Computed properties of LaTiGe2 (Cmcm)

The starting structure is that of NdMnSi2 (Cmcm), with Mn replaced by Ti and Si replaced by Ge and Nd replaced by La.

Method
We optimised the atoms and lattice with plane-wave PBEsol, keeping the symmetry. We then ran r2SCAN on the result. For comparison we relaxed it with the machine-learned potential SevenNet-l3i5.

Computing times, on virtual CPUs of a shared Intel Xeon (Granite Rapids) server
Method | k-points | One run
PBEsol | 9×9×9 | 2.4 min on 2 CPUs
r2SCAN | 9×9×9 | 1.7 min on 2 CPUs
SevenNet-l3i5 | n/a | under 1 s on 1 CPU
One run is the wall time to compute the 8-atom cell from scratch, at fixed geometry with those k-points, plus any analysis of its bands, orbitals and charges, which differs between methods.

The density of states is a broadened average over interpolated bands, and can be 20% or more from the value at the Fermi level itself.

Properties
Formation energy (eV/atom): PBEsol gives −0.736, SevenNet-l3i5 gives −0.706
Volume per atom (Å³): PBEsol gives 21.01, SevenNet-l3i5 gives 22.08
Bulk modulus (GPa): SevenNet-l3i5 gives 81
Density of states at E_F (states/eV per atom): PBEsol gives 0.67, r2SCAN gives 0.60

It has no band gap in PBEsol, and the states at the Fermi level are mainly Ti d.

Stability
At 0 K, SevenNet-l3i5 finds no imaginary vibration in a supercell of 32 atoms.

Structure
The crystal is orthorhombic, Cmcm (No. 63), with a = 4.196 Å, b = 19.307 Å, c = 4.149 Å. Its sites are Ti 4c (0, 0.2502, 1/4); Ge 4c (0, 0.6692, 1/4), 4c (0, 0.5354, 1/4); La 4c (0, 0.0969, 3/4).